Computed properties of CrW2CN2 (I4/mmm)

This crystal was modelled from CrNb2CN2 (I4/mmm; itself made from NbN by substitution) by replacing Nb by W.

Method
The geometry is from PBEsol (our DFT code, 420 eV cutoff) under symmetry constraints. Values from the hybrid HSE06 (our DFT code), the machine-learned potential PET-OMat-S and r2SCAN (VASP) follow a separate relaxation.

Computing times, on virtual CPUs of a shared AMD EPYC server
Method | k-points | One run
PBEsol (our DFT code) | 12×12×12 | 28 s on 1 CPU
v2-sregTM (VASP) | 12×12×12 | not given
r2SCAN (VASP) | 12×12×12 | not given
HISS (our DFT code) | 7×7×7 | 47 s on 2 CPUs
HSE06 (our DFT code) | 10×10×10 | 37 s on 6 CPUs
HSE06 (VASP) | 7×7×7 | not given
PET-OMat-S | n/a | under 1 s on 1 CPU
PBEsol+DMFT (w2dynamics) | 16×16×16 | not given
One run is the wall time to compute the 6-atom cell from scratch, at fixed geometry with those k-points, plus any analysis of its bands, orbitals and charges, which differs between methods. DMFT's k-points and times are for primitive cells, which can have fewer atoms, and one run covers its bands and all the iterations of its loop.

A machine-learned potential finds that this structure, once disturbed, distorts and gains at least 40 meV per atom. The properties listed below are for a state with no moment on Cr. The formation energy's elemental references include diamond-cubic C. HSE06 tends to make a metal's bands too wide and its moments too large, so a GGA is often nearer to measurement. The density of states is a broadened average over interpolated bands, and can be 20% or more from the value at the Fermi level itself.

Structure
data_CrW2CN2
_symmetry_space_group_name_H-M 'I4/mmm'
_symmetry_Int_Tables_number 139
_cell_length_a 2.824
_cell_length_b 2.824
_cell_length_c 14.499
_cell_angle_alpha 90
_cell_angle_beta 90
_cell_angle_gamma 90
loop_
_atom_site_label
_atom_site_fract_x
_atom_site_fract_y
_atom_site_fract_z
C1 0 0 0
N1 0 0 0.3063
Cr1 0 0 0.5
W1 0 0 0.1454

Properties
Property | PBEsol | HSE06 | PET-OMat-S | r2SCAN
Formation energy (eV/atom) | −0.137 | 0.244 | −0.110 | −0.001
Volume per atom (Å³) | 9.63 | 9.58 | 9.86 | 9.83
Bulk modulus (GPa) | 359 | n/a | 321 | n/a
Density of states at E_F (states/eV per atom) | 0.61 | 0.40 | n/a | 0.61
Shear modulus (GPa) | 164 | n/a | 148 | n/a
Debye temperature from elasticity (K) | 550 | n/a | 525 | n/a
Highest phonon at Γ (cm⁻¹) | 618 | n/a | 611 | n/a

It has no band gap in PBEsol, and the states at the Fermi level are mainly Cr d and W d. It has none in HSE06 either. Dynamical mean-field theory (PBEsol+DMFT in w2dynamics; U = 5.7 eV and J = 0.7 eV on Cr d; a static U of 6 eV on N p) describes the paramagnet at 600 K. Such results depend on U and J, and some true Mott insulators stay metals. The paramagnet is a Fermi liquid. It has a mass enhancement of 1.3 and no large unscreened d moment.

Stability
At 0 K, PBEsol finds it unstable, with imaginary vibration at the zone centre (down to 78i cm⁻¹).